Computed properties of Sb2FeAlO6 (C2/m)

Sb2FeAlO6 was derived from Bi2FeAlO6 (C2/m; itself made from BiFeO3 by substitution) by replacing Bi by Sb.

Method
The geometry is from PBEsol (VASP, 520 eV cutoff) under symmetry constraints. Values from the machine-learned potential MACE-MPA-0 follow a separate relaxation.

Computing times, on virtual CPUs of a shared server
Method | k-points | One run
PBEsol (VASP) | 8×8×4 | 1.9 min on 6 CPUs
MACE-MPA-0 | n/a | under 1 s on 1 CPU
One run is the wall time to compute the 10-atom cell from scratch, at fixed geometry with those k-points, plus any analysis of its bands, orbitals and charges, which differs between methods.

A machine-learned potential finds that this structure, once disturbed, distorts and gains at least 177 meV per atom. The density of states is a broadened average over interpolated bands, and can be 20% or more from the value at the Fermi level itself. In a related crystal, the spin moment per atom still moved on a denser k-mesh. PBEsol often misses the gap of magnetic compounds like this one. The spins were started parallel, and another order may lie lower.

Structure
The crystal is monoclinic (C2/m). Its primitive cell in fractional coordinates:
a, b, c = 3.839, 3.839, 7.483 Å; α, β, γ = 89.91°, 89.91°, 86.41°
O 0.5 0 0.5
O 0 0.5 0.5
O 0.5269 0.5269 0.7536
O 0.5 0 0
O 0 0.5 0
O 0.4731 0.4731 0.2464
Al 0.5 0.5 0
Fe 0.5 0.5 0.5
Sb 0.8935 0.8935 0.7509
Sb 0.1065 0.1065 0.2491

Stability
At 0 K, MACE-MPA-0 finds it unstable, with imaginary vibration at the zone centre (down to 269i cm⁻¹).

Properties
Property | PBEsol | MACE-MPA-0
Formation energy (eV/atom) | −1.587 | n/a
Spin moment per atom (μB) | 0.25 | n/a
Volume per atom (Å³) | 11.01 | 12.27
Bulk modulus (GPa) | n/a | 103
Density of states at E_F (states/eV per atom) | 0.30 | n/a

It has no band gap in PBEsol, and the states at the Fermi level are mainly Fe d. Local-orbital LDA in the program CP2K has no result, as it didn't converge within the allowed steps.